Relaxed structures: BP

One point defect at a time was put into BP: P vacancy; B-on-P antisite; P-on-B antisite. The perfect cell has 54 atoms. Its lattice was held, and the atoms relaxed.

A neutral P vacancy in BP (F-43m), 54-atom cell, relaxed in r2SCAN (VASP):
{"group": "F-43m", "cell": {"a": 13.596}, "sites": [["B", "4a", 0, 0, 0], ["B", "16e", 0.1601, 0.1601, 0.6601], ["B", "16e", 0.1667, 0.1667, 0.3333], ["B", "24f", 0, 0, 0.3332], ["B", "48h", 0, 0.1668, 0.1668], ["P", "16e", 0.0833, 0.0833, 0.0833], ["P", "16e", 0.0834, 0.0834, 0.4166], ["P", "24g", 0.0833, 0.25, 0.25], ["P", "48h", 0.0844, 0.0844, 0.7506]]}

A neutral P vacancy in BP (F-43m), 54-atom cell, relaxed in PBEsol (VASP):
{"group": "F-43m", "cell": {"a": 13.563}, "sites": [["B", "4a", 0, 0, 0], ["B", "16e", 0.1611, 0.1611, 0.6611], ["B", "16e", 0.1667, 0.1667, 0.3333], ["B", "24f", 0, 0, 0.3332], ["B", "48h", 0.0001, 0.1667, 0.1667], ["P", "16e", 0.0833, 0.0833, 0.0833], ["P", "16e", 0.0834, 0.0834, 0.4166], ["P", "24g", 0.0833, 0.25, 0.25], ["P", "48h", 0.0845, 0.0845, 0.7507]]}

A neutral B-on-P antisite in BP (F-43m), 54-atom cell, spin-polarized, relaxed in r2SCAN (VASP):
{"group": "F-43m", "cell": {"a": 13.596}, "sites": [["B", "4a", 0, 0, 0], ["B", "4d", 0.25, 0.25, 0.75], ["B", "16e", 0.1667, 0.1667, 0.3333], ["B", "16e", 0.1719, 0.1719, 0.6719], ["B", "24f", 0, 0, 0.333], ["B", "48h", 0.0003, 0.1666, 0.8334], ["P", "16e", 0.0833, 0.0833, 0.4167], ["P", "16e", 0.0833, 0.0833, 0.0833], ["P", "24g", 0.0831, 0.25, 0.25], ["P", "48h", 0.085, 0.085, 0.7498]]}

A neutral B-on-P antisite in BP (F-43m), 54-atom cell, spin-polarized, relaxed in PBEsol (VASP):
{"group": "F-43m", "cell": {"a": 13.563}, "sites": [["B", "4a", 0, 0, 0], ["B", "4d", 0.25, 0.25, 0.75], ["B", "16e", 0.1667, 0.1667, 0.3333], ["B", "16e", 0.1724, 0.1724, 0.6724], ["B", "24f", 0, 0, 0.3329], ["B", "48h", 0.0004, 0.1666, 0.8334], ["P", "16e", 0.0833, 0.0833, 0.4167], ["P", "16e", 0.0833, 0.0833, 0.0833], ["P", "24g", 0.0831, 0.25, 0.25], ["P", "48h", 0.0851, 0.0851, 0.7496]]}

A neutral P-on-B antisite in BP (F-43m), 54-atom cell, relaxed in r2SCAN (VASP):
{"group": "F-43m", "cell": {"a": 13.596}, "sites": [["B", "16e", 0.1665, 0.1665, 0.3335], ["B", "16e", 0.1667, 0.1667, 0.6667], ["B", "24f", 0, 0, 0.3335], ["B", "48h", 0.001, 0.168, 0.832], ["P", "4a", 0, 0, 0], ["P", "4d", 0.25, 0.25, 0.75], ["P", "16e", 0.0833, 0.0833, 0.4167], ["P", "16e", 0.0921, 0.0921, 0.0921], ["P", "24g", 0.0837, 0.25, 0.25], ["P", "48h", 0.0833, 0.0833, 0.7497]]}

A neutral P-on-B antisite in BP (F-43m), 54-atom cell, relaxed in PBEsol (VASP):
{"group": "F-43m", "cell": {"a": 13.563}, "sites": [["B", "16e", 0.1665, 0.1665, 0.3335], ["B", "16e", 0.1667, 0.1667, 0.6667], ["B", "24f", 0, 0, 0.3335], ["B", "48h", 0.0011, 0.168, 0.832], ["P", "4a", 0, 0, 0], ["P", "4d", 0.25, 0.25, 0.75], ["P", "16e", 0.0833, 0.0833, 0.4167], ["P", "16e", 0.0925, 0.0925, 0.0925], ["P", "24g", 0.0838, 0.25, 0.25], ["P", "48h", 0.0833, 0.0833, 0.7496]]}
